Relaxed structures: K2Se5

In K2Se5, every K atom was replaced by Na or Rb. Each began in the structure of K2Se5, and the atoms and the lattice relaxed within its symmetry.

K2Se5 (C2/m), relaxed in r2SCAN+D3(BJ) (GPAW):
{"group": "C2/m", "cell": {"a": 10.401, "b": 8.178, "c": 5.11, "beta": 116.15}, "sites": [["K", "4i", 0.1834, 0.5, 0.3561], ["Se", "2a", 0, 0, 0], ["Se", "8j", 0.0859, 0.2355, 0.7473]]}

K2Se5 (C2/m), relaxed in B1WC (VASP):
{"group": "C2/m", "cell": {"a": 10.412, "b": 8.247, "c": 5.064, "beta": 116.19}, "sites": [["K", "4i", 0.1813, 0.5, 0.3568], ["Se", "2a", 0, 0, 0], ["Se", "8j", 0.0861, 0.23, 0.7491]]}

K2Se5 (C2/m), relaxed in WC (SIESTA):
{"group": "C2/m", "cell": {"a": 10.281, "b": 8.324, "c": 5.256, "beta": 117.71}, "sites": [["K", "4i", 0.187, 0.5, 0.362], ["Se", "2a", 0, 0, 0], ["Se", "8j", 0.0892, 0.2364, 0.7587]]}

Na2Se5 (C2/m), relaxed in HSE06 (VASP):
{"group": "C2/m", "cell": {"a": 9.42, "b": 7.961, "c": 5.122, "beta": 112.52}, "sites": [["Na", "4i", 0.1853, 0.5, 0.359], ["Se", "2a", 0, 0, 0], ["Se", "8j", 0.088, 0.2387, 0.7373]]}

Na2Se5 (C2/m), relaxed in PBEsol (VASP):
{"group": "C2/m", "cell": {"a": 9.321, "b": 7.837, "c": 5.138, "beta": 115.53}, "sites": [["Na", "4i", 0.1884, 0.5, 0.3559], ["Se", "2a", 0, 0, 0], ["Se", "8j", 0.0921, 0.2455, 0.7531]]}

Na2Se5 (C2/m), relaxed in r2SCAN+D3(BJ) (GPAW):
{"group": "C2/m", "cell": {"a": 9.264, "b": 7.835, "c": 5.121, "beta": 113.25}, "sites": [["Na", "4i", 0.1866, 0.5, 0.3589], ["Se", "2a", 0, 0, 0], ["Se", "8j", 0.0903, 0.2454, 0.741]]}

Na2Se5 (C2/m), relaxed in B1WC (VASP):
{"group": "C2/m", "cell": {"a": 9.379, "b": 7.831, "c": 5.058, "beta": 114.05}, "sites": [["Na", "4i", 0.1849, 0.5, 0.3514], ["Se", "2a", 0, 0, 0], ["Se", "8j", 0.0909, 0.2427, 0.7457]]}

Na2Se5 (C2/m), relaxed in WC (SIESTA):
{"group": "C2/m", "cell": {"a": 9.393, "b": 7.899, "c": 5.249, "beta": 115.73}, "sites": [["Na", "4i", 0.1911, 0.5, 0.3553], ["Se", "2a", 0, 0, 0], ["Se", "8j", 0.0929, 0.2491, 0.7561]]}

Rb2Se5 (C2/m), relaxed in PBEsol (VASP):
{"group": "C2/m", "cell": {"a": 10.751, "b": 8.501, "c": 5.158, "beta": 117.57}, "sites": [["Rb", "4i", 0.1813, 0.5, 0.3632], ["Se", "2a", 0, 0, 0], ["Se", "8j", 0.0842, 0.2247, 0.7527]]}

Rb2Se5 (C2/m), relaxed in r2SCAN+D3(BJ) (GPAW):
{"group": "C2/m", "cell": {"a": 10.941, "b": 8.432, "c": 5.151, "beta": 116.61}, "sites": [["Rb", "4i", 0.1823, 0.5, 0.3594], ["Se", "2a", 0, 0, 0], ["Se", "8j", 0.0817, 0.2276, 0.7461]]}

Rb2Se5 (C2/m), relaxed in B1WC (VASP):
{"group": "C2/m", "cell": {"a": 10.87, "b": 8.468, "c": 5.091, "beta": 116.44}, "sites": [["Rb", "4i", 0.1804, 0.5, 0.3605], ["Se", "2a", 0, 0, 0], ["Se", "8j", 0.0822, 0.2233, 0.7478]]}

Rb2Se5 (C2/m), relaxed in WC (SIESTA):
{"group": "C2/m", "cell": {"a": 10.704, "b": 8.583, "c": 5.275, "beta": 118.12}, "sites": [["Rb", "4i", 0.1843, 0.5, 0.365], ["Se", "2a", 0, 0, 0], ["Se", "8j", 0.0864, 0.2282, 0.7573]]}

Rb2Se5 (C2/m), held on the lattice of K2Se5, relaxed in HSE06 (VASP):
{"group": "C2/m", "cell": {"a": 10.628, "b": 8.392, "c": 5.128, "beta": 114.67}, "sites": [["Rb", "4i", 0.1814, 0.5, 0.3595], ["Se", "2a", 0, 0, 0], ["Se", "8j", 0.0799, 0.226, 0.7417]]}

Rb2Se5 (C2/m), held on the lattice of K2Se5, relaxed in PBEsol (VASP):
{"group": "C2/m", "cell": {"a": 10.3, "b": 8.262, "c": 5.135, "beta": 117.41}, "sites": [["Rb", "4i", 0.181, 0.5, 0.3632], ["Se", "2a", 0, 0, 0], ["Se", "8j", 0.0875, 0.2299, 0.7553]]}

Rb2Se5 (C2/m), held on the lattice of K2Se5, relaxed in r2SCAN (VASP):
{"group": "C2/m", "cell": {"a": 10.534, "b": 8.326, "c": 5.165, "beta": 115.58}, "sites": [["Rb", "4i", 0.1835, 0.5, 0.3606], ["Se", "2a", 0, 0, 0], ["Se", "8j", 0.0817, 0.2308, 0.7443]]}

Rb2Se5 (C2/m), held on the lattice of K2Se5, relaxed in r2SCAN+D3(BJ) (GPAW):
{"group": "C2/m", "cell": {"a": 10.403, "b": 8.178, "c": 5.109, "beta": 116.15}, "sites": [["Rb", "4i", 0.1828, 0.5, 0.3591], ["Se", "2a", 0, 0, 0], ["Se", "8j", 0.0847, 0.2335, 0.748]]}

Rb2Se5 (C2/m), held on the lattice of K2Se5, relaxed in B1WC (VASP):
{"group": "C2/m", "cell": {"a": 10.413, "b": 8.247, "c": 5.063, "beta": 116.18}, "sites": [["Rb", "4i", 0.1798, 0.5, 0.3597], ["Se", "2a", 0, 0, 0], ["Se", "8j", 0.0852, 0.2284, 0.7494]]}

Rb2Se5 (C2/m), held on the lattice of K2Se5, relaxed in WC (SIESTA):
{"group": "C2/m", "cell": {"a": 10.279, "b": 8.323, "c": 5.256, "beta": 117.7}, "sites": [["Rb", "4i", 0.1851, 0.5, 0.3658], ["Se", "2a", 0, 0, 0], ["Se", "8j", 0.0889, 0.2343, 0.7592]]}
